Relaxed structures: Ta2SnSe6

Sheets with different numbers of layers were taken from layered Ta2SnSe6, stacked as in the bulk. Each sheet stands free in vacuum, and its atoms and in-plane lattice relaxed.

A sheet of Ta2SnSe6 (C2/m), 1 layer, relaxed in PBE+D3(BJ) (VASP):
9
Lattice="3.3376 0 0 -1.6688 10.498 0 0 0 17.0913" pbc="T T F"
Se 1.669 8.468 6.502
Se 0 2.532 7.207
Se 1.669 5.342 7.167
Ta 0 7.171 8.022
Sn 0 0 8.546
Ta 1.669 3.327 9.069
Se 0 5.156 9.925
Se 1.669 7.966 9.885
Se 0 2.03 10.589

A sheet of Ta2SnSe6 (C2/m), 2 layers, relaxed in PBE+D3(BJ) (VASP):
18
Lattice="3.3312 0 0 -1.6656 10.5195 0 0 0 22.9193" pbc="T T F"
Se 1.666 8.523 6.505
Se 1.666 5.331 7.117
Se 0 2.476 7.206
Ta 0 7.164 7.971
Sn 1.666 10.485 8.619
Ta 1.666 3.327 9.038
Se 1.666 7.91 9.848
Se 0 5.162 9.881
Se 0 2.079 10.597
Se 0 9.984 12.322
Se 0 6.901 13.039
Se 1.666 4.153 13.071
Ta 1.666 8.735 13.881
Sn 1.666 1.578 14.3
Ta 0 4.898 14.949
Se 0 9.587 15.713
Se 1.666 6.731 15.802
Se 1.666 3.54 16.415
